Relaxed structures: La2Ag3Cu3Al4

A uniaxial stress strained La2Ag3Cu3Al4 along [010]. Positive strain is tensile. Indices refer to the conventional cell of the ordered crystal (Amm2). The atoms and the rest of the lattice relaxed, so that the only stress is the imposed one.

La2Ag3Cu3Al4 (Amm2), -1.6% uniaxial strain along [010], relaxed in r2SCAN (VASP):
{"group": "Amm2", "cell": {"a": 8.683, "b": 5.331, "c": 9.551}, "sites": [["Ag", "2a", 0, 0, 0.5054], ["Ag", "4c", 0.2552, 0, 0.3277], ["Al", "4d", 0, 0.2456, 0.7489], ["Al", "4e", 0.5, 0.2447, 0.743], ["Cu", "2b", 0.5, 0, 0.5066], ["Cu", "4c", 0.254, 0, 0.6746], ["La", "4c", 0.2547, 0, 0.9998]]}

La2Ag3Cu3Al4 (Amm2), -1.6% uniaxial strain along [010], relaxed in PBE (VASP):
{"group": "Amm2", "cell": {"a": 8.75, "b": 5.369, "c": 9.601}, "sites": [["Ag", "2a", 0, 0, 0.5054], ["Ag", "4c", 0.2551, 0, 0.3276], ["Al", "4d", 0, 0.2458, 0.7492], ["Al", "4e", 0.5, 0.245, 0.7434], ["Cu", "2b", 0.5, 0, 0.5063], ["Cu", "4c", 0.254, 0, 0.6742], ["La", "4c", 0.2546, 0, 0.9998]]}

La2Ag3Cu3Al4 (Amm2), -0.8% uniaxial strain along [010], relaxed in r2SCAN (VASP):
{"group": "Amm2", "cell": {"a": 8.673, "b": 5.375, "c": 9.517}, "sites": [["Ag", "2a", 0, 0, 0.5055], ["Ag", "4c", 0.2555, 0, 0.3284], ["Al", "4d", 0, 0.2454, 0.749], ["Al", "4e", 0.5, 0.2444, 0.7431], ["Cu", "2b", 0.5, 0, 0.5067], ["Cu", "4c", 0.2543, 0, 0.6737], ["La", "4c", 0.2544, 0, 0.9996]]}

La2Ag3Cu3Al4 (Amm2), -0.8% uniaxial strain along [010], relaxed in PBE (VASP):
{"group": "Amm2", "cell": {"a": 8.739, "b": 5.413, "c": 9.565}, "sites": [["Ag", "2a", 0, 0, 0.5055], ["Ag", "4c", 0.2554, 0, 0.3283], ["Al", "4d", 0, 0.2455, 0.7494], ["Al", "4e", 0.5, 0.2447, 0.7435], ["Cu", "2b", 0.5, 0, 0.5064], ["Cu", "4c", 0.2543, 0, 0.6732], ["La", "4c", 0.2543, 0, 0.9995]]}

La2Ag3Cu3Al4 (Amm2), +0.8% uniaxial strain along [010], relaxed in r2SCAN (VASP):
{"group": "Amm2", "cell": {"a": 8.646, "b": 5.461, "c": 9.458}, "sites": [["Ag", "2a", 0, 0, 0.5056], ["Ag", "4c", 0.256, 0, 0.3296], ["Al", "4d", 0, 0.2449, 0.7492], ["Al", "4e", 0.5, 0.2436, 0.7435], ["Cu", "2b", 0.5, 0, 0.507], ["Cu", "4c", 0.2549, 0, 0.6722], ["La", "4c", 0.2533, 0, 0.9992]]}

La2Ag3Cu3Al4 (Amm2), +0.8% uniaxial strain along [010], relaxed in PBE (VASP):
{"group": "Amm2", "cell": {"a": 8.71, "b": 5.5, "c": 9.508}, "sites": [["Ag", "2a", 0, 0, 0.5057], ["Ag", "4c", 0.2558, 0, 0.3294], ["Al", "4d", 0, 0.245, 0.7496], ["Al", "4e", 0.5, 0.2439, 0.7438], ["Cu", "2b", 0.5, 0, 0.5067], ["Cu", "4c", 0.2548, 0, 0.6719], ["La", "4c", 0.2535, 0, 0.9991]]}

La2Ag3Cu3Al4 (Amm2), +1.6% uniaxial strain along [010], relaxed in r2SCAN (VASP):
{"group": "Amm2", "cell": {"a": 8.63, "b": 5.505, "c": 9.432}, "sites": [["Ag", "2a", 0, 0, 0.5057], ["Ag", "4c", 0.2563, 0, 0.33], ["Al", "4d", 0, 0.2446, 0.7493], ["Al", "4e", 0.5, 0.2432, 0.7437], ["Cu", "2b", 0.5, 0, 0.5073], ["Cu", "4c", 0.2551, 0, 0.6716], ["La", "4c", 0.2527, 0, 0.9989]]}

La2Ag3Cu3Al4 (Amm2), +1.6% uniaxial strain along [010], relaxed in PBE (VASP):
{"group": "Amm2", "cell": {"a": 8.696, "b": 5.544, "c": 9.481}, "sites": [["Ag", "2a", 0, 0, 0.5057], ["Ag", "4c", 0.2561, 0, 0.3297], ["Al", "4d", 0, 0.2447, 0.7497], ["Al", "4e", 0.5, 0.2435, 0.744], ["Cu", "2b", 0.5, 0, 0.5069], ["Cu", "4c", 0.255, 0, 0.6714], ["La", "4c", 0.2531, 0, 0.9989]]}

La2Ag3Cu3Al4 (Amm2), +1.6% uniaxial strain along [010], other dimensions held, relaxed in r2SCAN (VASP):
{"group": "Amm2", "cell": {"a": 8.66, "b": 5.505, "c": 9.486}, "sites": [["Ag", "2a", 0, 0, 0.5057], ["Ag", "4c", 0.2562, 0, 0.3297], ["Al", "4d", 0, 0.2446, 0.7492], ["Al", "4e", 0.5, 0.2433, 0.7434], ["Cu", "2b", 0.5, 0, 0.5074], ["Cu", "4c", 0.255, 0, 0.6721], ["La", "4c", 0.253, 0, 0.9991]]}

La2Ag3Cu3Al4 (Amm2), +1.6% uniaxial strain along [010], other dimensions held, relaxed in PBE (VASP):
{"group": "Amm2", "cell": {"a": 8.725, "b": 5.544, "c": 9.535}, "sites": [["Ag", "2a", 0, 0, 0.5057], ["Ag", "4c", 0.256, 0, 0.3295], ["Al", "4d", 0, 0.2448, 0.7495], ["Al", "4e", 0.5, 0.2437, 0.7437], ["Cu", "2b", 0.5, 0, 0.507], ["Cu", "4c", 0.2548, 0, 0.6718], ["La", "4c", 0.2534, 0, 0.999]]}
